Relaxed structures: Sc3In2N5

The amount of C in Sc3In2N5 was varied, by putting it in place of one N atom (site 1 of 3) in cells of 30 and 10 atoms. In each cell the atoms and the lattice relaxed.

C substituting for N (site 1 of 3) in Sc3In2N5 (R-3m), 6.67% C, relaxed in PBEsol (VASP):
30
Lattice="-4.8671 -2.81 0.0006 4.8662 -2.8084 -0.0003 1.6211 0.936 12.9831" pbc="T T T"
N -3.246 -1.874 1.258
N 0 -1.873 1.258
N 3.244 -1.872 1.258
In -0.001 -3.746 2.61
In -1.624 -0.937 2.602
In 1.621 -0.936 2.609
N -1.624 -2.81 3.982
N 1.621 -2.81 3.982
N -0.001 -0.001 3.98
Sc -3.245 -1.874 5.21
Sc -0.001 -1.873 5.209
Sc 3.243 -1.873 5.209
N -0.001 -3.752 6.478
N -1.618 -0.934 6.477
N 1.616 -0.933 6.478
Sc -1.623 -2.81 7.788
Sc 1.622 -2.809 7.788
Sc 0 0 7.78
N -3.227 -1.863 8.971
N -0.001 -1.892 8.97
N 3.227 -1.863 8.97
In 0 -3.755 10.396
In -1.614 -0.932 10.398
In 1.614 -0.931 10.396
C -0.001 0 11.704
N -1.624 -2.812 11.765
N 1.619 -2.808 11.764
Sc -3.242 -1.872 12.981
Sc -0.003 -1.88 12.979
Sc 3.236 -1.871 12.979

C substituting for N (site 1 of 3) in Sc3In2N5 (R-3m), 20% C, spin-polarized, relaxed in PBEsol (VASP):
10
Lattice="1.619 2.8041 0 -1.619 2.8041 0 0 -1.8694 13.227" pbc="T T T"
Sc 0 0 0.123
N 0 3.739 1.318
In 0 1.869 2.731
N 0 0 4.05
Sc 0 3.739 5.33
N 0 1.869 6.56
Sc 0 0 7.902
N 0 3.739 9.069
In 0 1.869 10.526
C 0 0 11.912
